Relaxed structures: AuGaH4

In AuGaH4, every Ga atom was replaced by Al, Y or Tl. Each began in the structure of AuGaH4, and the atoms and the lattice relaxed within its symmetry.

AuGaH4 (Cmmm), unstable to distortion according to a learned potential, relaxed in rev-vdW-DF2 (VASP):
{"group": "Cmmm", "cell": {"a": 5.63, "b": 7.225, "c": 3.407}, "sites": [["Au", "2a", 0, 0, 0], ["Ga", "2c", 0, 0.5, 0.5], ["H", "4g", 0.2048, 0.5, 0], ["H", "4j", 0, 0.2846, 0.5]]}

AuGaH4 (Cmmm), unstable to distortion according to a learned potential, relaxed in r2SCAN+rVV10 (VASP):
{"group": "Cmmm", "cell": {"a": 5.521, "b": 7.177, "c": 3.385}, "sites": [["Au", "2a", 0, 0, 0], ["Ga", "2c", 0, 0.5, 0.5], ["H", "4g", 0.2015, 0.5, 0], ["H", "4j", 0, 0.2848, 0.5]]}

AuAlH4 (Cmmm), unstable to distortion according to a learned potential, relaxed in r2SCAN+rVV10 (VASP):
{"group": "Cmmm", "cell": {"a": 5.373, "b": 7.371, "c": 3.284}, "sites": [["Al", "2c", 0, 0.5, 0.5], ["Au", "2a", 0, 0, 0], ["H", "4g", 0.1926, 0.5, 0], ["H", "4j", 0, 0.2844, 0.5]]}

AuYH4 (Cmmm), unstable to distortion according to a learned potential, relaxed in r2SCAN+rVV10 (VASP):
{"group": "Cmmm", "cell": {"a": 4.66, "b": 6.416, "c": 4.351}, "sites": [["Au", "2a", 0, 0, 0], ["H", "4g", 0.1517, 0.5, 0], ["H", "4j", 0, 0.1613, 0.5], ["Y", "2c", 0, 0.5, 0.5]]}

AuTlH4 (Cmmm), unstable to distortion according to a learned potential, relaxed in r2SCAN+rVV10 (VASP):
{"group": "Cmmm", "cell": {"a": 6.852, "b": 7.135, "c": 3.162}, "sites": [["Au", "2a", 0, 0, 0], ["H", "4h", 0.1459, 0, 0.5], ["H", "4i", 0, 0.2322, 0], ["Tl", "2c", 0, 0.5, 0.5]]}

AuAlH4 (Cmmm), held on the lattice of AuGaH4, relaxed in rev-vdW-DF2 (VASP):
{"group": "Cmmm", "cell": {"a": 5.63, "b": 7.224, "c": 3.408}, "sites": [["Al", "2c", 0, 0.5, 0.5], ["Au", "2a", 0, 0, 0], ["H", "4g", 0.2013, 0.5, 0], ["H", "4j", 0, 0.2788, 0.5]]}

AuAlH4 (Cmmm), held on the lattice of AuGaH4, relaxed in r2SCAN+rVV10 (VASP):
{"group": "Cmmm", "cell": {"a": 5.522, "b": 7.176, "c": 3.384}, "sites": [["Al", "2c", 0, 0.5, 0.5], ["Au", "2a", 0, 0, 0], ["H", "4g", 0.198, 0.5, 0], ["H", "4j", 0, 0.2789, 0.5]]}
